Magnetic moments of EuRu8Zn3 (I41/amd)

The starting structure is that of PrZn11 (I41/amd), with Pr replaced by Eu, and the Zn on one of its sites replaced by Ru.

Method
VASP relaxed the atoms and the lattice in PBE+U, with PBE PAW potentials (Zn, Ru_pv, Eu), a 520 eV cutoff, Gaussian smearing of 0.1 eV, U = 6 eV on Eu f and 4×4×4 k-points along the computed cell's own vectors. The spins are collinear and spin–orbit coupling is left out, so no moment has an orbital part. An atom's moment is the part within a sphere round it, so the atoms' moments needn't add up to the cell's. In a test, a search of spin orders like the one below ended with antiparallel spins for three in four known antiferromagnets, and with parallel ones for seven in eight ferromagnets.

Computing times, on virtual CPUs of a shared Intel Xeon server
Method | k-points | Work | Runs | Total CPU time
PBE+U (VASP) | 4×4×4 | 1 cell of 24 atoms, relaxed | 4 | 15 h
A total includes any relaxation, mostly from another method's geometry, and further runs for band edges, spin states, other properties or references, whose cells and meshes can differ.

The PBE+U formation energy is against the pure elements, each relaxed by the same method, and has no fitted corrections. In a test on known compounds, such values lay typically 0.05 eV per atom from measured enthalpies, and over 0.18 in one case of ten.

Results
Property | Method and value
Net spin moment of the 24-atom cell | PBE+U gives 13.31 μB
Formation energy | PBE+U gives 0.101 eV/atom
Volume | PBE+U gives 15.78 Å³ per atom

In PBE+U the state given has parallel spins, and no gap or one of under 0.1 eV. Its spins started with sizes of 7 μB on Eu. The crystal was first relaxed from a start with parallel spins, and one other pattern of signs was then tried at that geometry. The first state is the one given. The other had antiparallel spins that cancel, and lay 3 meV per atom of Eu above it. So small a difference leaves the true order open. The relaxation kept the symmetry of the atoms and their starting spins. Any distortions of under 0.02 Å were then averaged out.

As the formation energy is positive, the crystal is unstable against its elements in this method.

Structure
The crystal is tetragonal (I41/amd). Its 24-atom cell in JSON:
{"lattice_angstrom": [[-5.1822, 5.1822, 3.5252], [5.1822, -5.1822, 3.5252], [5.1822, 5.1822, -3.5252]], "species": ["Zn", "Zn", "Zn", "Zn", "Zn", "Zn", "Ru", "Ru", "Ru", "Ru", "Ru", "Ru", "Ru", "Ru", "Ru", "Ru", "Ru", "Ru", "Ru", "Ru", "Ru", "Ru", "Eu", "Eu"], "fractional": [[0.875, 0.125, 0.75], [0.75, 0.25, 0.5], [0.0, 0.0, 0.0], [0.875, 0.625, 0.75], [0.875, 0.125, 0.25], [0.375, 0.125, 0.25], [0.4355, 0.8439, 0.1666], [0.1561, 0.3227, 0.5916], [0.4355, 0.2688, 0.5916], [0.7312, 0.3227, 0.1666], [0.3145, 0.9812, 0.9084], [0.6773, 0.2688, 0.8334], [0.0727, 0.9812, 0.6666], [0.0188, 0.6855, 0.0916], [0.3145, 0.4061, 0.3334], [0.0188, 0.9273, 0.3334], [0.6773, 0.8439, 0.4084], [0.7312, 0.5645, 0.4084], [0.5939, 0.6855, 0.6666], [0.0727, 0.4061, 0.0916], [0.5939, 0.9273, 0.9084], [0.1561, 0.5645, 0.8334], [0.5, 0.5, 0.0], [0.25, 0.75, 0.5]]}

Spin moments in μB, in the same order of atoms:
PBE+U: 0.00 0.00 0.00 0.00 0.00 0.00 −0.04 −0.04 −0.04 −0.04 −0.04 −0.04 −0.04 −0.04 −0.04 −0.04 −0.04 −0.04 −0.04 −0.04 −0.04 −0.04 6.64 6.64